Relaxed structures from a DFT study of As on O's site in ZnO (P63mc)

They can include metastable forms, forms that only their symmetry keeps from distorting, and reference structures, such as a clean host or a free molecule. Many lattices were held, and may come from another functional.

A supercell with the defect (1 As, 35 O and 36 Zn atoms, charge -1), relaxed in r2SCAN:
72
Lattice="9.7223 0 0 4.8612 8.4198 0 0 0 10.4402" pbc="T T T"
Zn 4.865 4.68 0.015
As 9.72 1.87 1.9
O 3.324 1.866 1.953
O 6.394 1.866 1.954
O 4.86 4.676 1.981
O 8.061 4.752 1.954
O 11.381 4.752 1.954
O 6.525 7.411 1.954
O 12.915 7.411 1.953
O 9.72 7.483 1.969
Zn 4.858 0.909 2.617
Zn 3.22 3.729 2.555
Zn 6.498 3.729 2.555
Zn 4.858 6.568 2.555
Zn 8.119 6.558 2.617
Zn 11.32 6.558 2.617
Zn 1.825 0.814 2.71
Zn 7.892 0.813 2.71
Zn 9.72 3.98 2.71
O 4.865 0.922 4.59
O 3.255 3.751 4.551
O 6.475 3.75 4.551
O 4.864 6.539 4.551
O 8.119 6.559 4.589
O 11.332 6.559 4.589
O 1.701 0.894 4.699
O 8.028 0.893 4.699
O 9.726 3.834 4.699
Zn 9.726 1.874 5.03
Zn 3.287 1.91 5.222
Zn 6.444 1.91 5.222
Zn 4.866 4.68 5.199
Zn 8.055 4.699 5.222
Zn 11.399 4.699 5.222
Zn 6.476 7.434 5.222
Zn 12.977 7.433 5.223
Zn 9.727 7.487 5.245
O 9.72 1.87 7.075
O 3.279 1.899 7.183
O 6.439 1.9 7.183
O 4.859 4.676 7.181
O 8.054 4.696 7.183
O 11.387 4.696 7.183
O 6.473 7.433 7.183
O 12.966 7.433 7.184
O 9.72 7.483 7.215
Zn 1.633 0.924 7.649
Zn 8.083 0.925 7.649
Zn 9.719 3.758 7.649
Zn 4.859 0.934 7.854
Zn 3.25 3.746 7.855
Zn 6.467 3.747 7.855
Zn 4.858 6.533 7.854
Zn 8.098 6.547 7.854
Zn 11.34 6.545 7.854
O 1.687 0.902 9.607
O 8.041 0.9 9.608
O 9.724 3.817 9.607
O 4.864 0.938 9.813
O 3.24 3.742 9.822
O 6.488 3.742 9.823
O 11.345 6.55 9.813
O 4.864 6.554 9.822
O 8.104 6.551 9.813
Zn 9.726 1.873 10.056
Zn 6.525 1.85 10.426
Zn 3.206 1.85 10.424
Zn 8.146 4.659 10.425
Zn 11.305 4.657 10.425
Zn 6.486 7.533 10.425
Zn 9.726 7.487 10.426
Zn 12.965 7.532 10.424

A supercell with the defect (1 As, 95 O and 96 Zn atoms, charge -1), relaxed in r2SCAN:
192
Lattice="12.9631 0 0 6.4815 11.2264 0 0 0 15.6603" pbc="T T T"
Zn 3.206 1.852 0.002
Zn 9.759 1.851 0.003
Zn 4.847 4.669 0.004
Zn 8.12 4.669 0.004
Zn 11.38 4.657 0.002
Zn 14.55 4.658 0.001
Zn 6.483 7.505 0.004
Zn 8.102 10.334 0.002
Zn 17.825 10.333 0.002
As 12.959 1.867 1.936
O 3.368 1.863 1.972
O 6.481 1.886 1.964
O 9.593 1.86 1.973
O 4.857 4.675 1.983
O 8.11 4.674 1.983
O 11.292 4.787 1.972
O 14.64 4.791 1.971
O 6.482 7.493 1.983
O 9.71 7.477 1.964
O 12.962 7.5 1.979
O 16.216 7.476 1.964
O 8.172 10.192 1.972
O 17.749 10.184 1.972
O 11.356 10.282 1.979
O 14.566 10.28 1.979
Zn 4.925 0.915 2.626
Zn 8.034 0.913 2.627
Zn 3.211 3.724 2.587
Zn 6.483 3.748 2.589
Zn 9.756 3.721 2.586
Zn 4.868 6.547 2.589
Zn 8.096 6.546 2.589
Zn 11.327 6.611 2.625
Zn 14.598 6.614 2.625
Zn 9.769 9.31 2.625
Zn 16.151 9.307 2.627
Zn 6.48 9.395 2.586
Zn 12.961 9.353 2.616
Zn 1.853 0.807 2.715
Zn 11.108 0.8 2.713
Zn 12.968 4.007 2.712
O 4.882 0.929 4.607
O 8.082 0.928 4.607
O 3.249 3.747 4.585
O 6.483 3.741 4.578
O 9.717 3.746 4.585
O 4.861 6.551 4.578
O 8.104 6.55 4.578
O 11.34 6.569 4.606
O 14.588 6.569 4.606
O 6.482 9.35 4.585
O 9.74 9.342 4.606
O 16.187 9.341 4.607
O 12.963 9.355 4.597
O 1.702 0.891 4.706
O 11.263 0.89 4.706
O 12.965 3.832 4.703
Zn 12.963 1.87 5.058
Zn 3.283 1.894 5.249
Zn 6.483 1.886 5.232
Zn 9.682 1.893 5.248
Zn 4.87 4.683 5.198
Zn 8.097 4.683 5.197
Zn 11.306 4.701 5.246
Zn 14.624 4.701 5.248
Zn 6.483 7.478 5.197
Zn 9.712 7.478 5.23
Zn 12.964 7.488 5.231
Zn 16.217 7.477 5.231
Zn 8.104 10.246 5.248
Zn 17.823 10.245 5.248
Zn 11.347 10.29 5.231
Zn 14.58 10.289 5.232
O 12.962 1.87 7.118
O 3.262 1.88 7.227
O 6.481 1.878 7.208
O 9.7 1.88 7.227
O 4.873 4.684 7.183
O 8.09 4.684 7.182
O 11.324 4.691 7.225
O 14.602 4.691 7.226
O 6.481 7.47 7.183
O 9.716 7.48 7.207
O 12.963 7.49 7.209
O 16.21 7.48 7.208
O 8.105 10.267 7.227
O 11.348 10.287 7.209
O 14.577 10.287 7.21
O 17.821 10.266 7.227
Zn 1.608 0.942 7.761
Zn 4.871 0.929 7.836
Zn 8.09 0.929 7.836
Zn 11.354 0.941 7.761
Zn 6.481 3.748 7.833
Zn 12.963 3.727 7.762
Zn 3.261 3.753 7.823
Zn 9.702 3.753 7.822
Zn 4.866 6.545 7.832
Zn 8.096 6.545 7.832
Zn 11.342 6.56 7.834
Zn 14.583 6.56 7.835
Zn 6.481 9.331 7.823
Zn 9.732 9.348 7.835
Zn 16.192 9.348 7.836
Zn 12.962 9.354 7.846
O 1.626 0.934 9.76
O 4.876 0.928 9.809
O 8.088 0.928 9.809
O 11.338 0.933 9.76
O 6.483 3.746 9.812
O 12.964 3.749 9.76
O 3.26 3.753 9.795
O 9.705 3.753 9.794
O 4.864 6.549 9.811
O 8.1 6.549 9.811
O 11.344 6.566 9.808
O 14.584 6.566 9.808
O 6.482 9.336 9.795
O 9.738 9.348 9.808
O 16.189 9.348 9.809
O 12.963 9.356 9.82
Zn 3.248 1.876 10.384
Zn 9.717 1.875 10.383
Zn 12.964 1.872 10.362
Zn 11.338 4.682 10.383
Zn 14.591 4.682 10.384
Zn 8.103 10.285 10.384
Zn 17.825 10.285 10.383
Zn 6.482 1.877 10.451
Zn 4.867 4.681 10.456
Zn 8.099 4.681 10.456
Zn 6.483 7.481 10.456
Zn 9.72 7.483 10.45
Zn 12.964 7.487 10.452
Zn 16.208 7.483 10.45
Zn 11.345 10.291 10.452
Zn 14.582 10.291 10.452
O 12.962 1.871 12.346
O 3.268 1.889 12.356
O 6.481 1.875 12.424
O 9.693 1.888 12.356
O 4.864 4.679 12.429
O 8.099 4.679 12.429
O 11.312 4.693 12.356
O 14.613 4.693 12.356
O 6.481 7.481 12.428
O 9.719 7.483 12.423
O 12.963 7.483 12.425
O 16.207 7.482 12.424
O 8.099 10.258 12.356
O 11.342 10.291 12.425
O 14.583 10.29 12.425
O 17.824 10.257 12.356
Zn 1.649 0.918 12.906
Zn 11.311 0.917 12.905
Zn 12.962 3.777 12.904
Zn 3.233 3.738 13.048
Zn 9.729 3.737 13.048
Zn 11.34 6.54 13.05
Zn 14.585 6.54 13.05
Zn 6.48 9.364 13.048
Zn 9.713 9.358 13.05
Zn 16.211 9.357 13.05
Zn 4.854 0.941 13.05
Zn 8.107 0.941 13.05
Zn 6.481 3.743 13.064
Zn 4.862 6.548 13.063
Zn 8.101 6.548 13.063
Zn 12.962 9.355 13.06
O 1.686 0.9 14.853
O 11.278 0.898 14.852
O 12.965 3.82 14.851
O 4.861 0.938 15.022
O 8.103 0.937 15.022
O 3.228 3.735 15.025
O 6.483 3.749 15.038
O 9.738 3.733 15.025
O 4.868 6.547 15.038
O 8.098 6.547 15.038
O 11.343 6.548 15.021
O 14.585 6.548 15.021
O 6.482 9.374 15.025
O 9.72 9.357 15.021
O 12.963 9.356 15.036
O 16.206 9.356 15.021
Zn 12.963 1.874 15.307
Zn 6.483 1.869 15.648
Zn 9.725 7.487 15.648
Zn 16.204 7.486 15.648
Zn 12.964 7.476 15.652
Zn 11.336 10.296 15.652
Zn 14.591 10.295 15.652

A supercell with the defect (1 As, 35 O and 36 Zn atoms, charge -1), relaxed in HSE06 with r2SCAN's correction to the forces for the k-mesh:
72
Lattice="9.7644 0 0 4.8822 8.4562 0 0 0 10.4873" pbc="T T T"
Zn 4.885 4.699 0.014
As 9.763 1.879 1.908
O 3.338 1.875 1.964
O 6.423 1.874 1.965
O 4.881 4.696 1.99
O 8.095 4.773 1.964
O 11.43 4.772 1.965
O 6.554 7.442 1.964
O 12.972 7.444 1.964
O 9.763 7.515 1.982
Zn 4.88 0.918 2.625
Zn 3.234 3.746 2.571
Zn 6.526 3.746 2.572
Zn 4.88 6.596 2.571
Zn 8.152 6.585 2.625
Zn 11.373 6.585 2.625
Zn 1.83 0.818 2.716
Zn 7.93 0.82 2.718
Zn 9.761 3.993 2.718
O 4.885 0.927 4.609
O 3.267 3.766 4.577
O 6.503 3.766 4.578
O 4.885 6.568 4.578
O 8.152 6.587 4.609
O 11.382 6.587 4.609
O 1.706 0.898 4.715
O 8.064 0.898 4.716
O 9.767 3.85 4.718
Zn 9.769 1.884 5.051
Zn 3.298 1.914 5.244
Zn 6.474 1.913 5.245
Zn 4.885 4.701 5.222
Zn 8.093 4.72 5.246
Zn 11.443 4.72 5.245
Zn 6.505 7.47 5.244
Zn 13.03 7.47 5.245
Zn 9.767 7.519 5.263
O 9.763 1.878 7.114
O 3.293 1.906 7.214
O 6.47 1.907 7.215
O 4.881 4.697 7.216
O 8.092 4.717 7.215
O 11.434 4.717 7.215
O 6.503 7.468 7.214
O 9.763 7.516 7.244
O 13.023 7.468 7.215
Zn 1.642 0.929 7.691
Zn 8.119 0.929 7.692
Zn 9.762 3.775 7.693
Zn 4.881 0.939 7.887
Zn 3.263 3.762 7.885
Zn 6.498 3.763 7.885
Zn 4.88 6.564 7.884
Zn 8.134 6.576 7.887
Zn 11.391 6.575 7.887
O 1.695 0.903 9.656
O 8.075 0.903 9.657
O 9.766 3.832 9.658
O 4.885 0.94 9.856
O 3.254 3.758 9.863
O 6.514 3.758 9.863
O 4.884 6.581 9.863
O 8.14 6.578 9.856
O 11.393 6.578 9.856
Zn 9.768 1.879 10.104
Zn 3.221 1.859 10.472
Zn 6.549 1.86 10.472
Zn 8.176 4.678 10.472
Zn 11.357 4.677 10.473
Zn 9.767 7.518 10.475
Zn 6.512 7.561 10.472
Zn 13.022 7.56 10.472

A supercell with the defect (1 As, 35 O and 36 Zn atoms, charge -1), relaxed in PBEsol with r2SCAN's correction to the forces for the k-mesh:
72
Lattice="9.708 0 0 4.854 8.4074 0 0 0 10.449" pbc="T T T"
Zn 4.859 4.674 0.016
As 9.704 1.864 1.892
O 3.317 1.865 1.953
O 6.385 1.864 1.954
O 4.854 4.67 1.982
O 8.049 4.738 1.952
O 11.366 4.741 1.952
O 6.51 7.404 1.954
O 12.897 7.398 1.952
O 9.703 7.469 1.969
Zn 4.849 0.906 2.622
Zn 3.218 3.724 2.561
Zn 6.487 3.722 2.562
Zn 8.103 6.546 2.621
Zn 11.301 6.547 2.622
Zn 4.85 6.557 2.562
Zn 1.825 0.813 2.718
Zn 7.875 0.808 2.714
Zn 9.709 3.977 2.712
O 4.858 0.92 4.592
O 3.252 3.746 4.553
O 6.465 3.745 4.553
O 4.858 6.53 4.554
O 8.108 6.55 4.591
O 11.315 6.549 4.591
O 1.699 0.894 4.7
O 8.019 0.894 4.697
O 9.713 3.825 4.694
Zn 9.714 1.871 5.029
Zn 3.285 1.909 5.23
Zn 6.436 1.907 5.228
Zn 4.86 4.675 5.209
Zn 8.044 4.692 5.226
Zn 11.384 4.692 5.227
Zn 6.467 7.423 5.229
Zn 12.959 7.423 5.229
Zn 9.713 7.476 5.253
O 9.705 1.867 7.075
O 3.274 1.895 7.189
O 6.43 1.896 7.187
O 4.851 4.669 7.188
O 8.042 4.69 7.186
O 11.37 4.688 7.186
O 6.464 7.423 7.188
O 12.947 7.422 7.188
O 9.706 7.471 7.22
Zn 1.63 0.923 7.659
Zn 8.071 0.923 7.659
Zn 9.704 3.753 7.656
Zn 4.852 0.932 7.864
Zn 3.244 3.74 7.864
Zn 6.458 3.741 7.863
Zn 4.85 6.524 7.863
Zn 8.086 6.537 7.863
Zn 11.323 6.535 7.864
O 1.682 0.903 9.618
O 8.03 0.9 9.617
O 9.71 3.815 9.614
O 4.857 0.938 9.823
O 3.236 3.737 9.829
O 6.478 3.737 9.829
O 4.857 6.545 9.829
O 8.09 6.542 9.822
O 11.33 6.54 9.822
Zn 9.71 1.876 10.055
Zn 3.201 1.849 10.436
Zn 6.516 1.849 10.438
Zn 8.132 4.652 10.435
Zn 11.291 4.65 10.435
Zn 6.475 7.524 10.437
Zn 9.711 7.476 10.437
Zn 12.948 7.521 10.436
